Relaxed structures: CaAuIn2

Films of CaAuIn2 were cut with (001), (010) or (110) faces. Each has the bulk's composition, and bare surfaces. The in-plane lattice was held at the bulk's, and all atoms relaxed.

The (001) surface of CaAuIn2 (Cmcm), 11.3 Å film, relaxed in r2SCAN:
12
Lattice="4.5781 0 0 -2.289 5.415 0 0 0 23.5339" pbc="T T F"
In 2.289 1.403 6.336
Ca 2.289 4.587 7.724
Au 0 2.292 7.832
In 2.289 1.549 9.42
In 0 3.965 10.183
Ca 0 0.768 11.767
Au 2.289 3.091 11.767
In 0 3.965 13.351
In 2.289 1.549 14.114
Au 0 2.292 15.702
Ca 2.289 4.587 15.81
In 2.289 1.403 17.198

The (001) surface of CaAuIn2 (Cmcm), 11.3 Å film, relaxed in PBEsol:
12
Lattice="4.5406 0 0 -2.2703 5.3682 0 0 0 23.5339" pbc="T T F"
In 2.27 1.362 6.38
Ca 2.27 4.543 7.782
Au 0 2.28 7.851
In 2.27 1.533 9.445
In 0 3.94 10.191
Ca 0 0.779 11.767
Au 2.27 3.083 11.767
In 0 3.94 13.343
In 2.27 1.533 14.089
Au 0 2.28 15.683
Ca 2.27 4.543 15.752
In 2.27 1.362 17.154

The (010) surface of CaAuIn2 (Cmcm), 10.8 Å film, relaxed in r2SCAN:
16
Lattice="7.6272 0 0 0 4.5781 0 0 0 22.1203" pbc="T T F"
Ca 1.907 0 6.637
In 4.22 2.289 7.087
In 7.221 2.289 7.087
Au 5.72 0 7.961
Au 1.907 2.289 8.846
In 0.372 0 9.604
In 3.441 0 9.604
Ca 5.72 2.289 10.282
Ca 1.907 2.289 11.838
In 4.186 0 12.516
In 7.255 0 12.516
Au 5.72 2.289 13.274
Au 1.907 0 14.159
In 0.407 2.289 15.033
In 3.407 2.289 15.033
Ca 5.72 0 15.483

The (010) surface of CaAuIn2 (Cmcm), 10.8 Å film, relaxed in PBEsol:
16
Lattice="7.5745 0 0 0 4.5406 0 0 0 22.1203" pbc="T T F"
Ca 1.894 0 6.687
In 4.184 2.27 7.12
In 7.178 2.27 7.12
Au 5.681 0 7.967
Au 1.894 2.27 8.857
In 0.363 0 9.62
In 3.424 0 9.62
Ca 5.681 2.27 10.29
Ca 1.894 2.27 11.83
In 4.15 0 12.501
In 7.211 0 12.501
Au 5.681 2.27 13.264
Au 1.894 0 14.154
In 0.397 2.27 15
In 3.391 2.27 15
Ca 5.681 0 15.433

The (110) surface of CaAuIn2 (Cmcm), 8.4 Å film, relaxed in r2SCAN:
16
Lattice="7.6272 0 0 0 5.8789 0 0 0 20.7631" pbc="T T F"
Ca 1.907 5.054 6.686
Au 5.72 3.681 7.356
In 0.423 2.209 7.495
In 3.391 2.209 7.495
In 4.197 5.5 8.839
In 7.244 5.5 8.839
Au 1.907 3.875 9.518
Ca 5.72 2.529 10.057
Ca 1.907 1.06 10.706
Au 5.72 5.593 11.245
In 0.383 3.968 11.924
In 3.43 3.968 11.924
In 4.236 1.38 13.268
In 7.205 1.38 13.268
Au 1.907 5.787 13.408
Ca 5.72 4.414 14.077

The (110) surface of CaAuIn2 (Cmcm), 8.4 Å film, relaxed in PBEsol:
16
Lattice="7.5745 0 0 0 5.8285 0 0 0 20.7631" pbc="T T F"
Ca 1.894 5.01 6.716
Au 5.681 3.653 7.359
In 0.418 2.186 7.522
In 3.369 2.186 7.522
In 4.162 5.449 8.852
In 7.199 5.449 8.852
Au 1.894 3.835 9.522
Ca 5.681 2.512 10.049
Ca 1.894 1.046 10.714
Au 5.681 5.552 11.241
In 0.375 3.938 11.911
In 3.412 3.938 11.911
In 4.205 1.372 13.241
In 7.156 1.372 13.241
Au 1.894 5.734 13.404
Ca 5.681 4.377 14.047
